Relaxed structures: InGaSb2

In InGaSb2, every Sb atom was replaced by P or As. Each began in the structure of InGaSb2, and the atoms and the lattice relaxed within its symmetry.

InGaSb2 (R-3m), unstable to distortion according to a learned potential, relaxed in r2SCAN (our DFT code):
{"group": "R-3m", "cell": {"a": 4.16, "c": 20.735}, "sites": [["Ga", "3a", 0, 0, 0], ["In", "3b", 0, 0, 0.5], ["Sb", "6c", 0, 0, 0.2569]]}

InGaSb2 (R-3m), unstable to distortion according to a learned potential, relaxed in PBE (GPAW):
{"group": "R-3m", "cell": {"a": 4.185, "c": 20.942}, "sites": [["Ga", "3a", 0, 0, 0], ["In", "3b", 0, 0, 0.5], ["Sb", "6c", 0, 0, 0.2571]]}

InGaP2 (R-3m), relaxed in r2SCAN (our DFT code):
{"group": "R-3m", "cell": {"a": 3.751, "c": 18.427}, "sites": [["Ga", "3a", 0, 0, 0], ["In", "3b", 0, 0, 0.5], ["P", "6c", 0, 0, 0.2574]]}

InGaAs2 (R-3m), held on the lattice of InGaSb2, relaxed in PBEsol (our DFT code):
{"group": "R-3m", "cell": {"a": 4.111, "c": 20.708}, "sites": [["As", "6c", 0, 0, 0.2597], ["Ga", "3a", 0, 0, 0], ["In", "3b", 0, 0, 0.5]]}

InGaAs2 (R-3m), held on the lattice of InGaSb2, relaxed in PBE (GPAW):
{"group": "R-3m", "cell": {"a": 4.186, "c": 20.937}, "sites": [["As", "6c", 0, 0, 0.2595], ["Ga", "3a", 0, 0, 0], ["In", "3b", 0, 0, 0.5]]}
